Relaxed structures: CsIrS2

In CsIrS2, every S atom was replaced by O, Se or Te. Each began in the structure of CsIrS2, and the atoms and the lattice relaxed within its symmetry.

CsIrS2 (R-3m), relaxed in r2SCAN:
{"group": "R-3m", "cell": {"a": 3.762, "c": 21.935}, "sites": [["Cs", "3a", 0, 0, 0], ["Ir", "3b", 0, 0, 0.5], ["S", "6c", 0, 0, 0.2161]]}

CsIrO2 (R-3m), relaxed in PBEsol:
{"group": "R-3m", "cell": {"a": 3.35, "c": 18.003}, "sites": [["Cs", "3a", 0, 0, 0], ["Ir", "3b", 0, 0, 0.5], ["O", "6c", 0, 0, 0.2119]]}

CsIrSe2 (R-3m), relaxed in PBEsol:
{"group": "R-3m", "cell": {"a": 3.922, "c": 22.171}, "sites": [["Cs", "3a", 0, 0, 0], ["Ir", "3b", 0, 0, 0.5], ["Se", "6c", 0, 0, 0.2172]]}

CsIrTe2 (R-3m), relaxed in PBEsol:
{"group": "R-3m", "cell": {"a": 4.15, "c": 24.032}, "sites": [["Cs", "3a", 0, 0, 0], ["Ir", "3b", 0, 0, 0.5], ["Te", "6c", 0, 0, 0.2176]]}

CsIrSe2 (R-3m), held on the lattice of CsIrS2, relaxed in r2SCAN:
{"group": "R-3m", "cell": {"a": 3.762, "c": 21.937}, "sites": [["Cs", "3a", 0, 0, 0], ["Ir", "3b", 0, 0, 0.5], ["Se", "6c", 0, 0, 0.2208]]}

CsIrSe2 (R-3m), held on the lattice of CsIrS2, relaxed in PBEsol:
{"group": "R-3m", "cell": {"a": 3.751, "c": 21.259}, "sites": [["Cs", "3a", 0, 0, 0], ["Ir", "3b", 0, 0, 0.5], ["Se", "6c", 0, 0, 0.2212]]}
